Cd3In2GeO8 (Cm)

The starting structure is that of InGaZnO4 (R3m), with Zn replaced by Cd and Ga replaced by equal parts of Cd and Ge in one ordered arrangement.

Structure relaxed by PBEsol in the program GPAW. Relaxed separately: the machine-learned potential SevenNet-0+D3(BJ).

Computing times, on virtual CPUs of a shared server
Method | k-points | One run
PBEsol (GPAW) | 7×4×7 | 10 min on 8 CPUs
SevenNet-0+D3(BJ) | n/a | under 1 s on 1 CPU
One run is the wall time to compute the 14-atom cell from scratch, at fixed geometry with those k-points, plus any analysis of its bands, orbitals and charges, which differs between methods.

The crystal is monoclinic (Cm). Its primitive cell in extended XYZ format, in Å:
14
Lattice="-3.3717 0 0 0 -0.7205 6.1886 1.6859 9.0443 0.0008" pbc="T T T"
O 0 8.255 1.02
O 0 0.991 2.496
O 0 2.706 0.605
O 0 4.765 2.445
O -1.686 7.6 3.869
O -1.686 0.421 5.228
O -1.686 2.915 3.239
O -1.686 4.733 5.707
Ge 0 2.873 2.384
Cd 0 6.119 0.686
Cd -1.686 5.489 3.684
Cd -1.686 2.6 5.508
In 0 0.392 0.163
In -1.686 -0.277 3.197

Ge has 5 O at 1.79 to 1.89 Å.

At 0 K, SevenNet-0+D3(BJ) finds a vibration that is very soft or unstable.

Band gap (eV): PBEsol gives 0.28
Formation energy (eV/atom): PBEsol gives −1.374, SevenNet-0+D3(BJ) gives −1.413
Volume per atom (Å³): PBEsol gives 13.48, SevenNet-0+D3(BJ) gives 13.86
Bulk modulus (GPa): SevenNet-0+D3(BJ) gives 114